Relaxed structures: MoWS2Te2

One point defect at a time was put into MoWS2Te2: Te-on-S antisite (next to 3 Mo); Te vacancy (next to 3 W); Te vacancy (next to 3 Mo). The perfect cell has 24 atoms. Its lattice was held, and the atoms relaxed.

A neutral Te-on-S antisite (next to 3 Mo) in MoWS2Te2 (P3m1), 24-atom cell, relaxed in PBE+D3(BJ) (VASP):
{"group": "P3m1", "cell": {"a": 6.636, "c": 12.798}, "sites": [["Mo", "1c", "2/3", "1/3", 0.257], ["Mo", "3d", 0.172, 0.3439, 0.256], ["S", "1c", "2/3", "1/3", 0.8803], ["S", "3d", 0.0001, 0.5, 0.3724], ["S", "3d", 0.1661, 0.3322, 0.8799], ["Te", "1a", 0, 0, 0.1123], ["Te", "1a", 0, 0, 0.3968], ["Te", "1c", "2/3", "1/3", 0.6126], ["Te", "3d", 0.1685, 0.3369, 0.6144], ["Te", "3d", 0.501, 0.0019, 0.1053], ["W", "1a", 0, 0, 0.763], ["W", "3d", 0.5006, 0.0012, 0.7647]]}

A neutral Te vacancy (next to 3 W) in MoWS2Te2 (P3m1), 24-atom cell, relaxed in PBE+D3(BJ) (VASP):
{"group": "P3m1", "cell": {"a": 6.636, "c": 12.798}, "sites": [["Mo", "1a", 0, 0, 0.2625], ["Mo", "3d", 0.5001, 0.0003, 0.2629], ["S", "1a", 0, 0, 0.8837], ["S", "1b", "1/3", "2/3", 0.3776], ["S", "3d", 0.3325, 0.1662, 0.378], ["S", "3d", 0.5044, 0.0089, 0.8734], ["Te", "1b", "1/3", "2/3", 0.1127], ["Te", "3d", 0.002, 0.501, 0.6105], ["Te", "3d", 0.3339, 0.1669, 0.1127], ["W", "1b", "1/3", "2/3", 0.7615], ["W", "3d", 0.3122, 0.1561, 0.7598]]}

A neutral Te vacancy (next to 3 Mo) in MoWS2Te2 (P3m1), 24-atom cell, spin-polarized, relaxed in PBE+D3(BJ) (VASP):
{"group": "P3m1", "cell": {"a": 6.636, "c": 12.798}, "sites": [["Mo", "1c", "2/3", "1/3", 0.2636], ["Mo", "3d", 0.1602, 0.3204, 0.2623], ["S", "1a", 0, 0, 0.38], ["S", "1c", "2/3", "1/3", 0.8767], ["S", "3d", 0.0079, 0.5039, 0.3756], ["S", "3d", 0.1664, 0.3329, 0.8772], ["Te", "1c", "2/3", "1/3", 0.61], ["Te", "3d", 0.1667, 0.3334, 0.6101], ["Te", "3d", 0.501, 0.0019, 0.1126], ["W", "1a", 0, 0, 0.761], ["W", "3d", 0.0003, 0.5001, 0.761]]}
